Relaxed structures: TaTi15N8

A second Ta atom was put on Ti sites at different distances from the first, in Ta-doped Ti2N. All runs used one cell of 24 atoms, in which the atoms and the lattice relaxed.

TaTi15N8 (Imm2), relaxed in r2SCAN:
{"group": "Imm2", "cell": {"a": 6.985, "b": 12.106, "c": 7.009}, "sites": [["N", "2a", 0, 0, 0.0053], ["N", "2b", 0, 0.5, 0.9987], ["N", "4d", 0, 0.1263, 0.4963], ["N", "4d", 0, 0.2506, 0.0011], ["N", "4d", 0, 0.3751, 0.4995], ["Ta", "2a", 0, 0, 0.706], ["Ti", "2a", 0, 0, 0.2955], ["Ti", "2b", 0, 0.5, 0.2966], ["Ti", "2b", 0, 0.5, 0.7021], ["Ti", "4d", 0, 0.2499, 0.7038], ["Ti", "4d", 0, 0.2501, 0.2977], ["Ti", "8e", 0.2023, 0.3755, 0.999], ["Ti", "8e", 0.2032, 0.1261, 0.0007]]}

TaTi15N8 (Imm2), relaxed in PBEsol:
{"group": "Imm2", "cell": {"a": 6.939, "b": 12.034, "c": 6.962}, "sites": [["N", "2a", 0, 0, 0.9944], ["N", "2b", 0, 0.5, 0.0012], ["N", "4d", 0, 0.1265, 0.5036], ["N", "4d", 0, 0.2505, 0.9992], ["N", "4d", 0, 0.3751, 0.5004], ["Ta", "2a", 0, 0, 0.2943], ["Ti", "2a", 0, 0, 0.7042], ["Ti", "2b", 0, 0.5, 0.2979], ["Ti", "2b", 0, 0.5, 0.7032], ["Ti", "4d", 0, 0.2501, 0.2965], ["Ti", "4d", 0, 0.2501, 0.7026], ["Ti", "8e", 0.2022, 0.3754, 0.0006], ["Ti", "8e", 0.2032, 0.126, 0.9995]]}

TaTi7N4 (Immm), close pair, relaxed in r2SCAN:
{"group": "Immm", "cell": {"a": 6.985, "b": 7.043, "c": 12.13}, "sites": [["N", "2a", 0, 0, 0], ["N", "2c", 0, 0, 0.5], ["N", "4i", 0, 0, 0.2513], ["N", "4j", 0, 0.5, 0.1277], ["N", "4j", 0, 0.5, 0.3752], ["Ta", "4g", 0, 0.2924, 0], ["Ti", "4h", 0, 0.2973, 0.5], ["Ti", "8l", 0, 0.2965, 0.25], ["Ti", "8m", 0.2017, 0, 0.3759], ["Ti", "8m", 0.2036, 0, 0.1274]]}

TaTi7N4 (Immm), close pair, relaxed in PBEsol:
{"group": "Immm", "cell": {"a": 6.939, "b": 7.001, "c": 12.052}, "sites": [["N", "2a", 0, 0, 0], ["N", "2c", 0, 0, 0.5], ["N", "4i", 0, 0, 0.2511], ["N", "4j", 0, 0.5, 0.128], ["N", "4j", 0, 0.5, 0.3752], ["Ta", "4g", 0, 0.293, 0], ["Ti", "4h", 0, 0.2973, 0.5], ["Ti", "8l", 0, 0.2965, 0.2503], ["Ti", "8m", 0.2016, 0, 0.3756], ["Ti", "8m", 0.2036, 0, 0.1271]]}

TaTi7N4 (Imma), middle pair, relaxed in r2SCAN:
{"group": "Imma", "cell": {"a": 6.983, "b": 12.13, "c": 7.035}, "sites": [["N", "4a", 0, 0, 0], ["N", "4e", 0, 0.25, 0.9936], ["N", "8h", 0, 0.1238, 0.5033], ["Ta", "4e", 0, 0.25, 0.2931], ["Ti", "4e", 0, 0.25, 0.7037], ["Ti", "8h", 0, 0.0002, 0.2966], ["Ti", "16j", 0.2026, 0.1243, 0.9987]]}

TaTi7N4 (Imma), middle pair, relaxed in PBEsol:
{"group": "Imma", "cell": {"a": 6.937, "b": 12.054, "c": 6.993}, "sites": [["N", "4a", 0, 0, 0], ["N", "4e", 0, 0.25, 0.0067], ["N", "8h", 0, 0.1237, 0.4967], ["Ta", "4e", 0, 0.25, 0.7066], ["Ti", "4e", 0, 0.25, 0.2966], ["Ti", "8h", 0, 0.0001, 0.7034], ["Ti", "16j", 0.2025, 0.1243, 0.0018]]}

TaTi7N4 (C2/m), far pair, relaxed in r2SCAN:
{"group": "C2/m", "cell": {"a": 14.024, "b": 6.986, "c": 7.037, "beta": 120.11}, "sites": [["N", "2b", 0, 0.5, 0], ["N", "2c", 0, 0, 0.5], ["N", "4i", 0.1244, 0, 0.1219], ["N", "4i", 0.1256, 0.5, 0.6299], ["N", "4i", 0.2486, 0, 0.7518], ["Ta", "4i", 0.1252, 0.5, 0.331], ["Ti", "4g", 0, 0.2017, 0], ["Ti", "4h", 0, 0.2964, 0.5], ["Ti", "4i", 0.1249, 0, 0.8266], ["Ti", "4i", 0.1249, 0.5, 0.9194], ["Ti", "4i", 0.1251, 0, 0.4206], ["Ti", "8j", 0.2484, 0.2027, 0.2473]]}

TaTi7N4 (C2/m), far pair, relaxed in PBEsol:
{"group": "C2/m", "cell": {"a": 13.936, "b": 6.94, "c": 6.994, "beta": 120.12}, "sites": [["N", "2b", 0, 0.5, 0], ["N", "2c", 0, 0, 0.5], ["N", "4i", 0.1245, 0, 0.1224], ["N", "4i", 0.1256, 0.5, 0.6304], ["N", "4i", 0.2485, 0, 0.7517], ["Ta", "4i", 0.1253, 0.5, 0.3312], ["Ti", "4g", 0, 0.2016, 0], ["Ti", "4h", 0, 0.2964, 0.5], ["Ti", "4i", 0.1248, 0, 0.8267], ["Ti", "4i", 0.1249, 0, 0.4207], ["Ti", "4i", 0.1251, 0.5, 0.92], ["Ti", "8j", 0.2486, 0.2026, 0.2469]]}
